Relaxed structures: Cu3SbS4

A uniaxial stress strained Cu3SbS4 along [001]. Positive strain is tensile. The atoms and the rest of the lattice relaxed, so that the only stress is the imposed one.

Cu3SbS4 (I-42m), -0.5% uniaxial strain along [001], relaxed in r2SCAN (VASP):
{"group": "I-42m", "cell": {"a": 5.38, "c": 10.689}, "sites": [["Cu", "2a", 0, 0, 0], ["Cu", "4d", 0, 0.5, 0.25], ["S", "8i", 0.2384, 0.2384, 0.8683], ["Sb", "2b", 0, 0, 0.5]]}

Cu3SbS4 (I-42m), -0.5% uniaxial strain along [001], relaxed in PBEsol (VASP):
{"group": "I-42m", "cell": {"a": 5.353, "c": 10.594}, "sites": [["Cu", "2a", 0, 0, 0], ["Cu", "4d", 0, 0.5, 0.25], ["S", "8i", 0.2337, 0.2337, 0.8664], ["Sb", "2b", 0, 0, 0.5]]}

Cu3SbS4 (I-42m), +0.5% uniaxial strain along [001], relaxed in r2SCAN (VASP):
{"group": "I-42m", "cell": {"a": 5.36, "c": 10.796}, "sites": [["Cu", "2a", 0, 0, 0], ["Cu", "4d", 0, 0.5, 0.25], ["S", "8i", 0.2384, 0.2384, 0.8685], ["Sb", "2b", 0, 0, 0.5]]}

Cu3SbS4 (I-42m), +0.5% uniaxial strain along [001], relaxed in PBEsol (VASP):
{"group": "I-42m", "cell": {"a": 5.331, "c": 10.701}, "sites": [["Cu", "2a", 0, 0, 0], ["Cu", "4d", 0, 0.5, 0.25], ["S", "8i", 0.2336, 0.2336, 0.8666], ["Sb", "2b", 0, 0, 0.5]]}

Cu3SbS4 (I-42m), +1% uniaxial strain along [001], relaxed in r2SCAN (VASP):
{"group": "I-42m", "cell": {"a": 5.349, "c": 10.85}, "sites": [["Cu", "2a", 0, 0, 0], ["Cu", "4d", 0, 0.5, 0.25], ["S", "8i", 0.2383, 0.2383, 0.8686], ["Sb", "2b", 0, 0, 0.5]]}

Cu3SbS4 (I-42m), +1% uniaxial strain along [001], relaxed in PBEsol (VASP):
{"group": "I-42m", "cell": {"a": 5.321, "c": 10.754}, "sites": [["Cu", "2a", 0, 0, 0], ["Cu", "4d", 0, 0.5, 0.25], ["S", "8i", 0.2336, 0.2336, 0.8667], ["Sb", "2b", 0, 0, 0.5]]}

Cu3SbS4 (I-42m), +1% uniaxial strain along [001], other dimensions held, relaxed in r2SCAN (VASP):
{"group": "I-42m", "cell": {"a": 5.37, "c": 10.85}, "sites": [["Cu", "2a", 0, 0, 0], ["Cu", "4d", 0, 0.5, 0.25], ["S", "8i", 0.2384, 0.2384, 0.8686], ["Sb", "2b", 0, 0, 0.5]]}

Cu3SbS4 (I-42m), +1% uniaxial strain along [001], other dimensions held, relaxed in PBEsol (VASP):
{"group": "I-42m", "cell": {"a": 5.342, "c": 10.754}, "sites": [["Cu", "2a", 0, 0, 0], ["Cu", "4d", 0, 0.5, 0.25], ["S", "8i", 0.2337, 0.2337, 0.8666], ["Sb", "2b", 0, 0, 0.5]]}
